Relaxed structures: InGaTe5

Films of InGaTe5 with (100) faces were cut to different thicknesses. Each has the bulk's composition, and bare surfaces. The in-plane lattice was held at the bulk's, and all atoms relaxed.

The (100) surface of InGaTe5 (I-4), 4.0 Å film, relaxed in PBEsol:
7
Lattice="7.9248 0 0 0 7.0652 0 0 0 16.1304" pbc="T T F"
Te 6.312 0.355 6.729
Te 1.673 3.588 6.774
Ga 0 1.924 8.065
Te 3.962 2.287 8.065
In 0 5.565 8.065
Te 1.613 0.355 9.401
Te 6.252 3.588 9.356

The (100) surface of InGaTe5 (I-4), 15.9 Å film, relaxed in PBEsol:
28
Lattice="7.9248 0 0 0 7.0652 0 0 0 28.0186" pbc="T T F"
Te 6.324 0.18 6.606
Te 1.4 3.388 6.643
In 7.778 5.346 7.949
Ga 7.801 1.726 8.05
Te 3.83 3.475 8.375
Te 1.477 0.08 9.451
Te 6.578 3.452 9.697
Te 5.274 6.952 10.451
Te 2.374 3.656 10.731
Te 7.841 7.049 11.962
In 3.984 1.744 12.12
Ga 3.991 5.334 12.118
Te 5.577 3.654 13.407
Te 2.506 6.952 13.631
Te 1.456 3.419 14.388
Te 6.311 0.122 14.612
Ga 7.896 1.802 15.901
In 7.903 5.277 15.899
Te 4.046 3.517 16.056
Te 1.588 0.124 17.288
Te 6.614 3.42 17.568
Te 5.309 6.984 18.322
Te 2.486 3.613 18.568
Te 0.132 7.008 19.644
Ga 4.086 5.259 19.968
In 4.11 1.813 20.07
Te 5.563 3.712 21.413
Te 2.562 6.92 21.376
